Relaxed structures: Cs2AgSbCl6

A uniaxial stress strained Cs2AgSbCl6 along [001]. Positive strain is tensile. The atoms and the rest of the lattice relaxed, so that the only stress is the imposed one.

Cs2AgSbCl6 (Fm-3m), -1% uniaxial strain along [001], relaxed in PBE (Quantum ESPRESSO):
{"group": "I4/mmm", "cell": {"a": 7.697, "c": 10.737}, "sites": [["Ag", "2b", 0, 0, 0.5], ["Cl", "4e", 0, 0, 0.2489], ["Cl", "8h", 0.246, 0.246, 0], ["Cs", "4d", 0, 0.5, 0.25], ["Sb", "2a", 0, 0, 0]]}

Cs2AgSbCl6 (Fm-3m), -2% uniaxial strain along [001], relaxed in PBE (Quantum ESPRESSO):
{"group": "I4/mmm", "cell": {"a": 7.729, "c": 10.629}, "sites": [["Ag", "2b", 0, 0, 0.5], ["Cl", "4e", 0, 0, 0.2508], ["Cl", "8h", 0.245, 0.245, 0], ["Cs", "4d", 0, 0.5, 0.25], ["Sb", "2a", 0, 0, 0]]}

Cs2AgSbCl6 (Fm-3m), -3% uniaxial strain along [001], relaxed in PBE (Quantum ESPRESSO):
{"group": "I4/mmm", "cell": {"a": 7.763, "c": 10.521}, "sites": [["Ag", "2b", 0, 0, 0.5], ["Cl", "4e", 0, 0, 0.2525], ["Cl", "8h", 0.244, 0.244, 0], ["Cs", "4d", 0, 0.5, 0.25], ["Sb", "2a", 0, 0, 0]]}

Cs2AgSbCl6 (Fm-3m), -3% uniaxial strain along [001], other dimensions held, relaxed in PBE (Quantum ESPRESSO):
{"group": "I4/mmm", "cell": {"a": 7.669, "c": 10.521}, "sites": [["Ag", "2b", 0, 0, 0.5], ["Cl", "4e", 0, 0, 0.2516], ["Cl", "8h", 0.246, 0.246, 0], ["Cs", "4d", 0, 0.5, 0.25], ["Sb", "2a", 0, 0, 0]]}
